Relaxed structures: Yb3Si5

In Yb3Si5, one Si atom in 15 (3-fold site) was replaced by In or Sn. All runs used one cell of 24 atoms, in which the atoms and the lattice relaxed.

Yb3Si5 (P31m), relaxed in PBEsol:
{"group": "P31m", "cell": {"a": 6.416, "c": 4.131}, "sites": [["Si", "2b", "1/3", "2/3", 0.5003], ["Si", "3c", 0, 0.2545, 0.4998], ["Yb", "3c", 0, 0.6356, 0]]}

In substituting for Si (3-fold site) in Yb3Si5 (P31m), 1 in 15, relaxed in r2SCAN (doubtful):
{"group": "R3", "cell": {"a": 11.344, "c": 12.757}, "sites": [["In", "3a", 0, 0, 0.5047], ["Si", "3a", 0, 0, 0.1672], ["Si", "3a", 0, 0, 0.8301], ["Si", "9b", 0.0089, 0.6746, 0.1666], ["Si", "9b", 0.1437, 0.3987, 0.1648], ["Si", "9b", 0.1792, 0.4261, 0.8337], ["Si", "9b", 0.1872, 0.4231, 0.5004], ["Yb", "9b", 0.0924, 0.8809, 0.996], ["Yb", "9b", 0.0933, 0.8777, 0.3315], ["Yb", "9b", 0.1009, 0.8785, 0.673]]}

In substituting for Si (3-fold site) in Yb3Si5 (P31m), 1 in 15, relaxed in PBEsol:
{"group": "R3", "cell": {"a": 11.187, "c": 12.612}, "sites": [["In", "3a", 0, 0, 0.1705], ["Si", "3a", 0, 0, 0.4973], ["Si", "3a", 0, 0, 0.8337], ["Si", "9b", 0.0099, 0.6735, 0.8332], ["Si", "9b", 0.1381, 0.398, 0.831], ["Si", "9b", 0.176, 0.4227, 0.5009], ["Si", "9b", 0.1797, 0.4201, 0.1673], ["Yb", "9b", 0.0905, 0.8797, 0.6636], ["Yb", "9b", 0.0929, 0.8772, 0.9969], ["Yb", "9b", 0.0984, 0.8774, 0.3399]]}

Sn substituting for Si (3-fold site) in Yb3Si5 (P31m), 1 in 15, relaxed in r2SCAN (doubtful):
{"group": "R3m", "cell": {"a": 11.526, "c": 12.68}, "sites": [["Si", "3a", 0, 0, 0.5038], ["Si", "3a", 0, 0, 0.8252], ["Si", "9b", 0.2173, 0.4346, 0.1669], ["Si", "9b", 0.2174, 0.4348, 0.5028], ["Si", "18c", 0.0393, 0.3543, 0.8316], ["Sn", "3a", 0, 0, 0.1711], ["Yb", "9b", 0.1049, 0.5524, 0.0097], ["Yb", "9b", 0.1102, 0.2203, 0.6623], ["Yb", "9b", 0.1107, 0.2214, 0.9951]]}

Sn substituting for Si (3-fold site) in Yb3Si5 (P31m), 1 in 15, relaxed in PBEsol:
{"group": "R3", "cell": {"a": 11.324, "c": 12.569}, "sites": [["Si", "3a", 0, 0, 0.5021], ["Si", "3a", 0, 0, 0.8255], ["Si", "9b", 0.0521, 0.6925, 0.8316], ["Si", "9b", 0.0524, 0.3597, 0.8316], ["Si", "9b", 0.2148, 0.4297, 0.1674], ["Si", "9b", 0.2158, 0.4318, 0.5023], ["Sn", "3a", 0, 0, 0.1718], ["Yb", "9b", 0.1064, 0.5532, 0.011], ["Yb", "9b", 0.109, 0.8909, 0.9948], ["Yb", "9b", 0.1093, 0.8907, 0.6614]]}
